Orthorhombic Dy2Co7In16 from first principles

The starting structure is that of Dy2Pt7In16 (Cmmm), with Pt replaced by Co.

Method
VASP relaxed the atoms and the lattice in PBE, with PBE PAW potentials (Co, In_d, Dy_3), a 520 eV cutoff, Gaussian smearing of 0.1 eV and 3×3×6 k-points along the computed cell's own vectors. The spins are collinear and spin–orbit coupling is left out, so no moment has an orbital part. An atom's moment is the part within a sphere round it, so the atoms' moments needn't add up to the cell's. In a test, a search of spin orders like the one below ended with antiparallel spins for three in four known antiferromagnets, and with parallel ones for seven in eight ferromagnets.

Computing times, on virtual CPUs of a shared Intel Xeon server
Method | k-points | Work | Runs | Total CPU time
PBE (VASP) | 3×3×6 | 1 cell of 25 atoms, relaxed | 4 | 12 h
A total includes any relaxation, mostly from another method's geometry, and further runs for band edges, spin states, other properties or references, whose cells and meshes can differ.

The 4f electrons of Dy are frozen in the core, as in Dy³⁺, so no computed moment includes theirs. By Hund's rules the free ion has 10 μB, from spin and orbit together, and a crystal's field can lower that. The PBE formation energy is against the pure elements, each relaxed by the same method, and has no fitted corrections. In a test on known compounds, such values lay typically 0.05 eV per atom from measured enthalpies, and over 0.18 in one case of ten. It doesn't show whether the crystal is stable against other compounds.

Structure
The crystal is orthorhombic (Cmmm). Its 25-atom cell in extended XYZ format, in Å:
25
Lattice="5.9985 -9.8597 0 5.9985 9.8597 0 0 0 4.3001" pbc="T T T"
Co 5.998 0 2.15
Co 5.998 -4.432 2.15
Co 5.998 4.432 2.15
Co 2.669 -2.114 0
Co 9.328 2.114 0
Co 2.669 2.114 0
Co 9.328 -2.114 0
In 4.447 0 0
In 7.55 0 0
In 4.48 -2.22 2.15
In 7.517 2.22 2.15
In 4.48 2.22 2.15
In 7.517 -2.22 2.15
In 4.42 -4.343 0
In 7.577 4.343 0
In 4.42 4.343 0
In 7.577 -4.343 0
In 4.437 -6.581 2.15
In 7.559 6.581 2.15
In 4.437 6.581 2.15
In 7.559 -6.581 2.15
In 5.998 8.345 0
In 5.998 -8.345 0
Dy 2.107 0 2.15
Dy 9.89 0 2.15

Spin moments in μB, without the 4f electrons of Dy, in the same order of atoms:
PBE: −0.03 0.00 0.00 0.01 0.01 0.01 0.01 0.00 0.00 0.00 0.00 0.00 0.00 0.00 0.00 0.00 0.00 0.00 0.00 0.00 0.00 0.00 0.00 0.00 0.00

Results
Net spin moment of the 25-atom cell, without the 4f electrons of Dy: PBE gives 0.03 μB
Formation energy: PBE gives −0.052 eV/atom
Volume: PBE gives 20.35 Å³ per atom

In PBE the state given has no atom with a moment of 0.1 μB or more, and no gap or one of under 0.1 eV. Its spins started with sizes of 2.5 μB on Co. The crystal was first relaxed from a start with parallel spins, and two other patterns of signs were then tried at that geometry. The first state is the one given. The nearest other had parallel spins, with a net moment of 0.34 μB for this cell, and lay within 1 meV per atom of Co of it, above or below. So small a difference leaves the true order open. The relaxation kept the symmetry of the atoms and their starting spins. Any distortions of under 0.02 Å were then averaged out.